Hexagonal Ti3AlSi2 from first principles

This crystal was built from Ti3AlC2 (P63/mmc) by replacing C by Si.

We optimised the atoms and lattice with plane-wave PBE in Quantum ESPRESSO, keeping the symmetry. We then ran r2SCAN (GPAW) on the result. For comparison we relaxed it with the machine-learned potential PET-MAD-S 1.6.

Computing times, on virtual CPUs of a shared server
Method | k-points | One run
PBE (Quantum ESPRESSO) | 11×11×2 | 2.2 min on 6 CPUs
r2SCAN (GPAW) | 11×11×2 | not given
PET-MAD-S 1.6 | n/a | under 1 s on 1 CPU
One run is the wall time to compute the 12-atom cell from scratch, at fixed geometry with those k-points, plus any analysis of its bands, orbitals and charges, which differs between methods.

A machine-learned potential finds that this structure, once disturbed, distorts and gains at least 239 meV per atom. The density of states is a broadened average over interpolated bands, and can be 20% or more from the value at the Fermi level itself.

The crystal is hexagonal (P63/mmc). Its primitive cell in extended XYZ format, in Å:
12
Lattice="3.474 0 0 -1.737 3.0086 0 0 0 19.8981" pbc="T T T"
Si 0 2.006 8.409
Si 1.737 1.003 18.358
Si 0 2.006 1.54
Si 1.737 1.003 11.489
Al 0 0 14.924
Al 0 0 4.975
Ti 1.737 1.003 6.941
Ti 0 2.006 16.89
Ti 0 2.006 12.957
Ti 1.737 1.003 3.008
Ti 0 0 9.949
Ti 0 0 0

Method | Formation energy (eV/atom) | Volume per atom (Å³) | Bulk modulus (GPa) | Density of states within 0.4 eV of E_F (states/eV per atom)
PBE | −0.288 | 17.33 | n/a | 0.60
PET-MAD-S 1.6 | −0.312 | 17.00 | 110 | n/a
r2SCAN | n/a | n/a | n/a | 0.51

It has no band gap in PBE, and the states at the Fermi level are mainly Ti d.

At 0 K, PET-MAD-S 1.6 finds it unstable, with imaginary vibration in a supercell of 48 atoms (down to 63i cm⁻¹).